CrIr7 (Fm-3m)

The starting structure is a calculated one from the Alexandria database (agm002265822).

The geometry is from PBEsol (VASP, 500 eV cutoff) under symmetry constraints. Values from the hybrid HSE06 (our DFT code) and the machine-learned potential PET-OMat-S follow a separate relaxation.

Computing times, on virtual CPUs of a shared AMD EPYC server
Method | k-points | One run
PBEsol (VASP) | 8×8×8 | not given
MS-PBEl (VASP) | 8×8×8 | not given
r2SCAN (our DFT code) | 8×8×8 | 72 s on 2 CPUs
HSE06 (our DFT code) | 7×7×7 | 55 s on 12 CPUs
PET-OMat-S | n/a | under 1 s on 1 CPU
PBEsol+DMFT (w2dynamics) | 8×8×8 | not given
One run is the wall time to compute the 8-atom cell from scratch, at fixed geometry with those k-points, plus any analysis of its bands, orbitals and charges, which differs between methods. DMFT's k-points and times are for primitive cells, which can have fewer atoms, and one run covers its bands and all the iterations of its loop.

The orbital moments come from the runs for the magnetic anisotropy, which add spin-orbit coupling to each method's collinear density on a finer k-mesh than the one listed (in the first method, 10×10×10), with the spins along a cube axis. The element is Cr. Such a moment is a mean over its atoms, is positive along an atom's spin, and counts only what lies near the atom, in a way that differs between programs. In tests, PBEsol's were about right for Ni, but 25 to 40% below the measured ones for Fe and Co. HSE06 tends to make a metal's bands too wide and its moments too large, so a GGA is often nearer to measurement. Bulk CrIr7 was computed with parallel spins. At its relaxed geometry under PBEsol, the lower of two antiparallel starts ends about 45 meV per magnetic atom higher, and no other order was tried.

The crystal is cubic, Fm-3m (No. 225), with a = 7.619 Å. Its sites are Cr 4a (0, 0, 0); Ir 4b (0, 0, 1/2), 24d (0, 1/4, 1/4).

Property | Method and value
Formation energy (eV/atom) | PBEsol gives −0.095, HSE06 gives −0.103, PET-OMat-S gives −0.103
Spin moment per atom (μB) | PBEsol gives 0.17, HSE06 gives 0.14
Volume per atom (Å³) | PBEsol gives 13.82, HSE06 gives 13.91, PET-OMat-S gives 14.24
Orbital moment of the most magnetic element (μB) | PBEsol gives 0.073

It has no band gap in PBEsol, and the states at the Fermi level are mainly Ir d. It has none in HSE06 either. Dynamical mean-field theory (PBEsol+DMFT in w2dynamics; U = 4.5 eV and J = 0.7 eV on Cr d) describes the paramagnet at 600 K. Such results depend on U and J. The paramagnet is a metal whose quasiparticles are damped, so its mass enhancement is rough. It has a mass enhancement of 1.6 and unscreened d moments of up to 1.3 μB.

At 0 K, PBEsol finds no imaginary vibration at the zone centre.